Sc4In2AlGaN8 (Fmm2)

Sc4In2AlGaN8 was modelled from Sc2InAlN4 (Pmm2; itself made from ScN by substitution) by replacing 50% of the Al by Ga in an ordered pattern.

Structure relaxed by r2SCAN in the program VASP. Also run on that structure: the hybrid HSE03 (VASP). Relaxed separately: PBEsol (VASP).

Computing times, on virtual CPUs of a shared Intel Xeon server
Method | k-points | One run
r2SCAN (VASP) | 5×5×5 | 6.1 min on 2 CPUs
PBEsol (VASP) | 5×5×5 | 5.8 min on 1 CPU
mBJ (VASP) | 5×5×5 | 6 min on 2 CPUs
HSE03 (VASP) | 3×3×3 | 5.3 min on 16 CPUs
One run is the wall time to compute the 16-atom cell from scratch, at fixed geometry with those k-points, plus any analysis of its bands, orbitals and charges, which differs between methods.

{"space_group": "Fmm2 (No. 42)", "abc_angstrom": [6.326, 9.041, 12.526], "angles": [90, 90, 90], "sites": [["N", "8d", 0.2491, 0, 0.0108], ["N", "8c", 0, 0.236, 0.127], ["N", "8d", 0.2483, 0, 0.2469], ["N", "8c", 0, 0.2505, 0.3685], ["Ga", "4a", 0, 0, 0.6275], ["Al", "4a", 0, 0, 0.127], ["Sc", "8b", 0.25, 0.25, 0.245], ["Sc", "4a", 0, 0, 0.8736], ["Sc", "4a", 0, 0, 0.3753], ["In", "8b", 0.25, 0.25, 0.0002]]}

Sc has 6 N at 2.17 to 2.33 Å; Al has 6 N at 2.13 to 2.17 Å; In has 6 N at 2.25 to 2.29 Å.

Property | Method and value
Band gap (eV) | r2SCAN gives 1.84, HSE03 gives 2.36, PBEsol gives 1.43
Formation energy (eV/atom) | r2SCAN gives −1.210, PBEsol gives −1.114
Volume per atom (Å³) | r2SCAN gives 11.20, PBEsol gives 11.04
Harmonic-mean electron mass (m_e) | r2SCAN gives 0.733

In r2SCAN the valence edge is mainly N p; the conduction edge is mainly Sc d.

At 0 K, the machine-learned potential MACE-MPA-0 finds it unstable, with imaginary vibration at the zone centre (down to 103i cm⁻¹).